Relaxed structures: Ca3VO4

In Ca3VO4, every V atom was replaced by Nb or Ta. Each began in the structure of Ca3VO4, and the atoms and the lattice relaxed within its symmetry.

Ca3VO4 (P2/c), spin-polarized, relaxed in r2SCAN:
{"group": "P2/c", "cell": {"a": 5.685, "b": 6.594, "c": 5.707, "beta": 109.49}, "sites": [["Ca", "2e", 0, 0.1306, 0.75], ["Ca", "2e", 0, 0.3787, 0.25], ["Ca", "2f", 0.5, 0.1289, 0.25], ["O", "4g", 0.254, 0.1338, 0.5081], ["O", "4g", 0.2673, 0.3843, 0.9988], ["V", "2f", 0.5, 0.3801, 0.75]]}

Ca3NbO4 (P2/c), unstable to distortion according to a learned potential, relaxed in r2SCAN:
{"group": "P2/c", "cell": {"a": 5.836, "b": 6.666, "c": 5.499, "beta": 108.92}, "sites": [["Ca", "2e", 0, 0.1256, 0.75], ["Ca", "2e", 0, 0.3781, 0.25], ["Ca", "2f", 0.5, 0.126, 0.25], ["Nb", "2f", 0.5, 0.3999, 0.75], ["O", "4g", 0.2502, 0.3714, 0.9941], ["O", "4g", 0.2584, 0.1381, 0.51]]}

Ca3NbO4 (P2/c), unstable to distortion according to a learned potential, relaxed in PBEsol:
{"group": "P2/c", "cell": {"a": 5.774, "b": 6.605, "c": 5.484, "beta": 108.97}, "sites": [["Ca", "2e", 0, 0.1268, 0.75], ["Ca", "2e", 0, 0.3786, 0.25], ["Ca", "2f", 0.5, 0.1257, 0.25], ["Nb", "2f", 0.5, 0.3982, 0.75], ["O", "4g", 0.2532, 0.3724, 0.9953], ["O", "4g", 0.2599, 0.1395, 0.5111]]}

Ca3NbO4 (P2/c), unstable to distortion according to a learned potential, relaxed in HISS:
{"group": "P2/c", "cell": {"a": 5.83, "b": 6.667, "c": 5.44, "beta": 108.74}, "sites": [["Ca", "2e", 0, 0.1254, 0.75], ["Ca", "2e", 0, 0.378, 0.25], ["Ca", "2f", 0.5, 0.1264, 0.25], ["Nb", "2f", 0.5, 0.4027, 0.75], ["O", "4g", 0.2495, 0.371, 0.9924], ["O", "4g", 0.2581, 0.1384, 0.51]]}

Ca3NbO4 (P2/c), unstable to distortion according to a learned potential, relaxed in HSE06:
{"group": "P2/c", "cell": {"a": 5.827, "b": 6.676, "c": 5.471, "beta": 108.77}, "sites": [["Ca", "2e", 0, 0.1264, 0.75], ["Ca", "2e", 0, 0.3781, 0.25], ["Ca", "2f", 0.5, 0.1264, 0.25], ["Nb", "2f", 0.5, 0.402, 0.75], ["O", "4g", 0.2507, 0.3715, 0.9932], ["O", "4g", 0.2581, 0.1384, 0.5099]]}

Ca3TaO4 (P2/c), unstable to distortion according to a learned potential, relaxed in PBEsol:
{"group": "P2/c", "cell": {"a": 5.778, "b": 6.586, "c": 5.46, "beta": 108.98}, "sites": [["Ca", "2e", 0, 0.1271, 0.75], ["Ca", "2e", 0, 0.3789, 0.25], ["Ca", "2f", 0.5, 0.1269, 0.25], ["O", "4g", 0.2537, 0.3731, 0.9946], ["O", "4g", 0.2638, 0.1424, 0.5156], ["Ta", "2f", 0.5, 0.3973, 0.75]]}

Ca3TaO4 (P2/c), unstable to distortion according to a learned potential, relaxed in HISS:
{"group": "P2/c", "cell": {"a": 5.841, "b": 6.646, "c": 5.408, "beta": 108.78}, "sites": [["Ca", "2e", 0, 0.1254, 0.75], ["Ca", "2e", 0, 0.3785, 0.25], ["Ca", "2f", 0.5, 0.1289, 0.25], ["O", "4g", 0.248, 0.3713, 0.9908], ["O", "4g", 0.2618, 0.1411, 0.5152], ["Ta", "2f", 0.5, 0.4015, 0.75]]}

Ca3TaO4 (P2/c), unstable to distortion according to a learned potential, relaxed in HSE06:
{"group": "P2/c", "cell": {"a": 5.838, "b": 6.655, "c": 5.442, "beta": 108.8}, "sites": [["Ca", "2e", 0, 0.1264, 0.75], ["Ca", "2e", 0, 0.3786, 0.25], ["Ca", "2f", 0.5, 0.1287, 0.25], ["O", "4g", 0.2495, 0.3717, 0.9918], ["O", "4g", 0.262, 0.1412, 0.515], ["Ta", "2f", 0.5, 0.4008, 0.75]]}

Ca3NbO4 (P2/c), held on the lattice of Ca3VO4, relaxed in r2SCAN:
{"group": "P2/c", "cell": {"a": 5.685, "b": 6.594, "c": 5.707, "beta": 109.49}, "sites": [["Ca", "2e", 0, 0.1267, 0.75], ["Ca", "2e", 0, 0.3788, 0.25], ["Ca", "2f", 0.5, 0.1235, 0.25], ["Nb", "2f", 0.5, 0.3975, 0.75], ["O", "4g", 0.2525, 0.3708, 0.9964], ["O", "4g", 0.2589, 0.1379, 0.5095]]}

Ca3NbO4 (P2/c), held on the lattice of Ca3VO4, relaxed in PBEsol:
{"group": "P2/c", "cell": {"a": 5.63, "b": 6.531, "c": 5.641, "beta": 109.47}, "sites": [["Ca", "2e", 0, 0.1272, 0.75], ["Ca", "2e", 0, 0.3791, 0.25], ["Ca", "2f", 0.5, 0.1236, 0.25], ["Nb", "2f", 0.5, 0.3963, 0.75], ["O", "4g", 0.2548, 0.3718, 0.9969], ["O", "4g", 0.2603, 0.1393, 0.5105]]}

Ca3NbO4 (P2/c), held on the lattice of Ca3VO4, relaxed in HISS:
{"group": "P2/c", "cell": {"a": 5.692, "b": 6.597, "c": 5.712, "beta": 109.5}, "sites": [["Ca", "2e", 0, 0.127, 0.75], ["Ca", "2e", 0, 0.3787, 0.25], ["Ca", "2f", 0.5, 0.1232, 0.25], ["Nb", "2f", 0.5, 0.4003, 0.75], ["O", "4g", 0.2521, 0.3702, 0.9952], ["O", "4g", 0.2587, 0.1385, 0.5097]]}

Ca3NbO4 (P2/c), held on the lattice of Ca3VO4, relaxed in HSE06:
{"group": "P2/c", "cell": {"a": 5.695, "b": 6.605, "c": 5.718, "beta": 109.49}, "sites": [["Ca", "2e", 0, 0.1279, 0.75], ["Ca", "2e", 0, 0.3787, 0.25], ["Ca", "2f", 0.5, 0.1235, 0.25], ["Nb", "2f", 0.5, 0.3998, 0.75], ["O", "4g", 0.253, 0.3708, 0.9956], ["O", "4g", 0.2588, 0.1384, 0.5097]]}
